Crystal record: PbCd7S8 (Amm2)

The starting structure is that of CdS (F-43m), with 1/8 of the Cd replaced by Pb in one ordered arrangement.

How was it computed?
The geometry is from r2SCAN (our DFT code, 500 eV cutoff) under symmetry constraints. Values from PBEsol (our DFT code) and the machine-learned potential SevenNet-l3i5 follow a separate relaxation.

Computing times, on virtual CPUs of a shared AMD EPYC server
Method | k-points | One run
r2SCAN (our DFT code) | 3×4×4 | 2.5 min on 1 CPU
r2SCAN (VASP) | 3×4×4 | not given
PBEsol (our DFT code) | 3×4×4 | 83 s on 1 CPU
r2SCAN+rVV10 (VASP) | 3×4×4 | not given
mTASK (VASP) | 3×4×4 | not given
DD-RSH-CAM (our DFT code) | 2×2×2 | 69 s on 2 CPUs
HSE06 (VASP) | 2×2×2 | not given
SevenNet-l3i5 | n/a | under 1 s on 1 CPU
One run is the wall time to compute the 16-atom cell from scratch, at fixed geometry with those k-points, plus any analysis of its bands, orbitals and charges, which differs between methods. One run of DD-RSH-CAM (our DFT code) leaves out the run for its permittivity. Semilocal runs correct the energies, forces and stresses of HSE06 (VASP) for a coarse k-mesh, and a single run's time leaves them out.

The formation energy's elemental references include the S8 molecule.

What does the calculation predict?
Formation energy (eV/atom): r2SCAN gives −0.760, PBEsol gives −0.583, SevenNet-l3i5 gives −0.601
Bulk modulus (GPa): PBEsol gives 57, SevenNet-l3i5 gives 48
Shear modulus (GPa): PBEsol gives 11, SevenNet-l3i5 gives 11

What is known of its stability?
At 0 K, PBEsol finds no imaginary vibration at the zone centre.

Where are the atoms?
data_PbCd7S8
_symmetry_space_group_name_H-M 'Amm2'
_symmetry_Int_Tables_number 38
_cell_length_a 8.453
_cell_length_b 8.436
_cell_length_c 11.897
_cell_angle_alpha 90
_cell_angle_beta 90
_cell_angle_gamma 90
loop_
_atom_site_label
_atom_site_fract_x
_atom_site_fract_y
_atom_site_fract_z
S1 0 0.2475 0.3786
S2 0.2284 0 0.6358
S3 0.5 0.2677 0.3616
S4 0.25 0 0.1238
Cd1 0 0 0.9995
Cd2 0.2429 0.2474 0.2501
Cd3 0.5 0 0.9988
Cd4 0 0 0.5002
Pb1 0.5 0 0.5015

Cd has 4 S at 2.52 to 2.58 Å; Pb has 4 S at 2.80 to 2.81 Å.